Relaxed structures: PdTe2

Films of PdTe2 with (001) faces were cut to different thicknesses. Each has the bulk's composition, and bare surfaces. The in-plane lattice was held at the bulk's, and all atoms relaxed.

The (001) surface of PdTe2 (Pa-3), 6.7 Å film, relaxed in PBE:
12
Lattice="6.6898 0 0 0 6.6898 0 0 0 18.0642" pbc="T T F"
Te 4.259 2.439 6.444
Te 5.776 5.784 6.444
Pd 3.406 0.046 7.404
Pd 6.628 3.391 7.404
Te 0.814 0.86 7.879
Te 2.53 4.205 7.879
Te 4.159 0.86 10.185
Te 5.875 4.205 10.185
Pd 0.061 0.046 10.66
Pd 3.283 3.391 10.66
Te 0.914 2.439 11.62
Te 2.431 5.784 11.62

The (001) surface of PdTe2 (Pa-3), 13.4 Å film, relaxed in PBE:
24
Lattice="6.6898 0 0 0 6.6898 0 0 0 24.7541" pbc="T T F"
Te 4.248 2.393 6.427
Te 5.787 5.738 6.427
Pd 6.623 3.328 7.384
Pd 3.412 6.673 7.384
Te 0.822 0.803 7.935
Te 2.523 4.148 7.935
Te 4.172 0.903 9.92
Te 5.863 4.248 9.92
Pd 0.013 0.074 10.628
Pd 3.331 3.419 10.628
Te 0.866 2.534 11.542
Te 2.479 5.879 11.542
Te 4.211 2.534 13.212
Te 5.824 5.879 13.212
Pd 3.358 0.074 14.127
Pd 6.676 3.419 14.127
Te 0.827 0.903 14.834
Te 2.518 4.248 14.834
Te 4.167 0.803 16.82
Te 5.867 4.148 16.82
Pd 3.278 3.328 17.37
Pd 0.067 6.673 17.37
Te 0.903 2.393 18.327
Te 2.442 5.738 18.327

The (001) surface of PdTe2 (Pa-3), 16.7 Å film, relaxed in PBE:
30
Lattice="6.6898 0 0 0 6.6898 0 0 0 28.0991" pbc="T T F"
Te 4.26 2.376 6.413
Te 5.775 5.721 6.413
Pd 6.638 3.327 7.4
Pd 3.397 6.672 7.4
Te 0.81 0.793 7.92
Te 2.535 4.138 7.92
Te 4.186 0.899 9.927
Te 5.849 4.244 9.927
Pd 0.017 0.068 10.627
Pd 3.328 3.413 10.627
Te 0.862 2.518 11.522
Te 2.483 5.863 11.522
Te 4.191 2.475 13.163
Te 5.844 5.82 13.163
Pd 3.345 0 14.05
Pd 0 3.345 14.05
Te 0.846 0.869 14.936
Te 2.499 4.214 14.936
Te 4.207 0.827 16.577
Te 5.828 4.172 16.577
Pd 3.362 3.277 17.472
Pd 6.673 6.621 17.472
Te 0.841 2.446 18.172
Te 2.504 5.791 18.172
Te 4.155 2.552 20.179
Te 5.88 5.897 20.179
Pd 3.293 0.018 20.699
Pd 0.052 3.362 20.699
Te 0.915 0.969 21.686
Te 2.43 4.314 21.686
